Relaxed structures: Sn4Ge3Si3

In Sn4Ge3Si3, every Si atom was replaced by C or Pb. Each began in the structure of Sn4Ge3Si3, and the atoms and the lattice relaxed within its symmetry.

Sn4Ge3Si3 (Imm2), relaxed in PBEsol (SIESTA):
{"group": "Imm2", "cell": {"a": 4.218, "b": 4.236, "c": 30.079}, "sites": [["Ge", "2a", 0, 0, 0.1568], ["Ge", "2a", 0, 0, 0.345], ["Ge", "2b", 0, 0.5, 0.8913], ["Si", "2a", 0, 0, 0.5534], ["Si", "2b", 0, 0.5, 0.3015], ["Si", "2b", 0, 0.5, 0.7003], ["Sn", "2a", 0, 0, 0.7508], ["Sn", "2a", 0, 0, 0.9433], ["Sn", "2b", 0, 0.5, 0.1041], ["Sn", "2b", 0, 0.5, 0.5035]]}

Sn4Ge3C3 (Imm2), unstable to distortion according to a learned potential, relaxed in PBEsol (SIESTA):
{"group": "Imm2", "cell": {"a": 3.423, "b": 3.466, "c": 34.1}, "sites": [["C", "2a", 0, 0, 0.9246], ["C", "2b", 0, 0.5, 0.2949], ["C", "2b", 0, 0.5, 0.7162], ["Ge", "2a", 0, 0, 0.1831], ["Ge", "2a", 0, 0, 0.3263], ["Ge", "2b", 0, 0.5, 0.1309], ["Sn", "2a", 0, 0, 0.5628], ["Sn", "2a", 0, 0, 0.7544], ["Sn", "2b", 0, 0.5, 0.4682], ["Sn", "2b", 0, 0.5, 0.8885]]}

Sn4Ge3Pb3 (Imm2), relaxed in PBEsol (SIESTA):
{"group": "Imm2", "cell": {"a": 4.532, "b": 4.548, "c": 32.572}, "sites": [["Ge", "2a", 0, 0, 0.1492], ["Ge", "2a", 0, 0, 0.3568], ["Ge", "2b", 0, 0.5, 0.8961], ["Pb", "2a", 0, 0, 0.5483], ["Pb", "2b", 0, 0.5, 0.3082], ["Pb", "2b", 0, 0.5, 0.6984], ["Sn", "2a", 0, 0, 0.7532], ["Sn", "2a", 0, 0, 0.9419], ["Sn", "2b", 0, 0.5, 0.104], ["Sn", "2b", 0, 0.5, 0.4939]]}
